Relaxed structures: NaAsF6

In NaAsF6, one As atom in 4 was replaced by Si, P or Mo. All runs used one cell of 32 atoms, in which the atoms and the lattice relaxed.

NaAsF6 (R-3), relaxed in PBEsol (GPAW):
{"group": "R-3", "cell": {"a": 5.297, "c": 14.217}, "sites": [["As", "3a", 0, 0, 0], ["F", "18f", 0.0172, 0.7374, 0.0716], ["Na", "3b", 0, 0, 0.5]]}

Si substituting for As in NaAsF6 (R-3), 1 in 4, spin-polarized, relaxed in PBEsol (GPAW):
{"group": "R-3", "cell": {"a": 10.717, "c": 14.111}, "sites": [["As", "9e", 0, 0.5, 0], ["F", "18f", 0.0098, 0.6389, 0.9279], ["F", "18f", 0.0252, 0.1401, 0.9303], ["F", "18f", 0.028, 0.2071, 0.2597], ["F", "18f", 0.0378, 0.8461, 0.4039], ["Na", "3b", 0, 0, 0.5], ["Na", "9d", 0, 0.5, 0.5], ["Si", "3a", 0, 0, 0]]}

P substituting for As in NaAsF6 (R-3), 1 in 4, relaxed in PBEsol (GPAW):
{"group": "R-3", "cell": {"a": 10.619, "c": 14.06}, "sites": [["As", "9e", 0, 0.5, 0], ["F", "18f", 0.0087, 0.6388, 0.9268], ["F", "18f", 0.0222, 0.1353, 0.9329], ["F", "18f", 0.0262, 0.2019, 0.2617], ["F", "18f", 0.035, 0.8409, 0.4056], ["Na", "3b", 0, 0, 0.5], ["Na", "9d", 0, 0.5, 0.5], ["P", "3a", 0, 0, 0]]}

Mo substituting for As in NaAsF6 (R-3), 1 in 4, spin-polarized, relaxed in PBEsol (GPAW):
{"group": "R-3", "cell": {"a": 10.893, "c": 14.3}, "sites": [["As", "9e", 0, 0.5, 0], ["F", "18f", 0.0179, 0.1479, 0.9227], ["F", "18f", 0.0186, 0.6434, 0.932], ["F", "18f", 0.0293, 0.2124, 0.2598], ["F", "18f", 0.0475, 0.8553, 0.4052], ["Mo", "3a", 0, 0, 0], ["Na", "3b", 0, 0, 0.5], ["Na", "9d", 0, 0.5, 0.5]]}
